Relaxed structures: Ga2AlAs2Sb

One point defect at a time was put into Ga2AlAs2Sb: Ga vacancy (next to 4 As); As vacancy (next to 4 Ga); Sb vacancy. The perfect cell has 30 atoms. Its lattice was held, and the atoms relaxed.

A neutral Ga vacancy (next to 4 As) in Ga2AlAs2Sb (Imm2), 30-atom cell, spin-polarized, relaxed in PBE (GPAW):
29
Lattice="4.1902 8.3654 0 8.3804 -4.1827 0 -2.0951 6.2741 -8.8487" pbc="T T T"
Ga 6.292 6.243 -8.8
Ga 2.088 10.488 -8.8
As 6.28 4.048 -7.591
As 2.101 12.682 -7.591
As 2.095 4.183 -7.442
As 2.091 8.351 -7.435
As 6.29 8.379 -7.435
Ga -0.06 4.184 -6.109
Ga 4.25 4.181 -6.109
Ga 8.304 4.189 -6.114
Ga 8.457 8.36 -6.114
Ga 4.19 8.365 -6.037
Sb 4.176 2.082 -4.436
Sb 8.395 2.101 -4.436
Sb 4.2 6.264 -4.402
Sb 8.38 6.274 -4.416
Sb 4.181 10.467 -4.402
Al 6.285 2.091 -2.802
Al 2.093 2.04 -2.73
Al 10.473 6.202 -2.723
Al 2.097 6.326 -2.73
Al 6.288 6.346 -2.723
As 6.305 -0.004 -1.421
As 2.095 4.183 -1.413
As 6.266 4.187 -1.421
As 1.984 0.01 -1.278
As 10.587 4.173 -1.278
Ga 4.163 -0.007 -0.058
Ga 8.407 4.19 -0.058

A neutral As vacancy (next to 4 Ga) in Ga2AlAs2Sb (Imm2), 30-atom cell, relaxed in PBE (GPAW):
29
Lattice="4.1902 8.3654 0 8.3804 -4.1827 0 -2.0951 6.2741 -8.8487" pbc="T T T"
Ga 6.317 6.216 -8.791
Ga 2.063 10.515 -8.791
Ga 6.285 2.091 -8.739
As 6.162 4.174 -7.347
As 6.304 8.301 -7.331
As 2.076 8.43 -7.331
As 2.218 12.557 -7.347
Ga 0.48 4.165 -6.322
Ga 3.71 4.2 -6.322
Ga 8.292 4.136 -5.974
Ga 8.469 8.412 -5.974
Ga 4.19 8.365 -5.899
Sb 8.404 1.97 -4.465
Sb 4.167 2.213 -4.465
Sb 4.161 6.166 -4.438
Sb 8.38 6.274 -4.415
Sb 4.219 10.564 -4.438
Al 6.285 2.091 -2.856
Al 2.109 2.081 -2.796
Al 2.081 6.285 -2.796
Al 6.278 6.257 -2.818
Al 10.482 6.291 -2.818
As 2.057 -0.027 -1.389
As 6.313 0.004 -1.401
As 2.095 4.183 -1.396
As 6.258 4.178 -1.401
As 10.514 4.209 -1.389
Ga 4.186 0.324 -0.133
Ga 8.384 3.858 -0.133

A neutral Sb vacancy in Ga2AlAs2Sb (Imm2), 30-atom cell, relaxed in PBE (GPAW):
29
Lattice="4.1902 8.3654 0 8.3804 -4.1827 0 -2.0951 6.2741 -8.8487" pbc="T T T"
Ga 6.252 2.148 -8.804
Ga 2.128 10.4 -8.804
As 2.11 4.202 -7.439
As 6.31 4.261 -7.408
As 2.07 8.287 -7.408
As 6.27 8.346 -7.439
As 2.095 12.548 -7.415
Ga 0.018 4.103 -6.008
Ga 8.38 4.183 -5.953
Ga 4.201 4.684 -6.005
Ga 4.179 7.865 -6.005
Ga 8.363 8.445 -6.008
Sb 4.254 2.34 -4.476
Sb 4.126 10.208 -4.476
Sb 8.681 2.035 -4.334
Sb 8.08 6.33 -4.334
Al 2.095 2.091 -2.858
Al 6.394 2.107 -2.826
Al 2.693 6.265 -2.844
Al 5.688 6.283 -2.844
Al 10.367 6.259 -2.826
As 2.011 0.003 -1.459
As 2.179 4.18 -1.459
As 6.285 0 -1.441
As 6.26 4.212 -1.439
As 10.501 4.153 -1.439
Ga 4.126 -0.029 -0.057
Ga 8.444 0.029 -0.057
Ga 8.38 4.183 -0.019
